RuCu3 (C2/m)

This crystal was built from CoCu3 (C2/m; itself made from Cu by substitution) by replacing Co by Ru.

Method
The geometry is from PBEsol (VASP, 500 eV cutoff) under symmetry constraints. Values from the machine-learned potential PET-OMat-S follow a separate relaxation.

Computing times, on virtual CPUs of a shared server
Method | k-points | One run
PBEsol (VASP) | 16×16×9 | 3 min on 4 CPUs
PET-OMat-S | n/a | under 1 s on 1 CPU
One run is the wall time to compute the 4-atom cell from scratch, at fixed geometry with those k-points, plus any analysis of its bands, orbitals and charges, which differs between methods.

The density of states is a broadened average over interpolated bands, and can be 20% or more from the value at the Fermi level itself. The Fermi velocity is from interpolated bands, which at times puts it 10 to 20% too low.

Structure
data_RuCu3
_symmetry_space_group_name_H-M 'C2/m'
_symmetry_Int_Tables_number 12
_cell_length_a 8.626
_cell_length_b 2.484
_cell_length_c 4.546
_cell_angle_alpha 90
_cell_angle_beta 99.47
_cell_angle_gamma 90
loop_
_atom_site_label
_atom_site_fract_x
_atom_site_fract_y
_atom_site_fract_z
Ru1 0 0 0.5
Cu1 0.2488 0 0.2465
Cu2 0 0.5 0

Properties
Property | PBEsol | PET-OMat-S
Formation energy (eV/atom) | 0.203 | 0.198
Volume per atom (Å³) | 12.01 | 12.49
Bulk modulus (GPa) | n/a | 171
Density of states at E_F (states/eV per atom) | 0.53 | n/a
Mean Fermi velocity (10⁵ m/s) | 4.1 | n/a

It has no band gap in PBEsol, and the states at the Fermi level are mainly Ru d and Cu d. Local-orbital PBE in the program CP2K has no result, as it failed a test of convergence.

Stability
At 0 K, PET-OMat-S finds no imaginary vibration in a supercell of 32 atoms. In PBEsol it is unstable against its elements.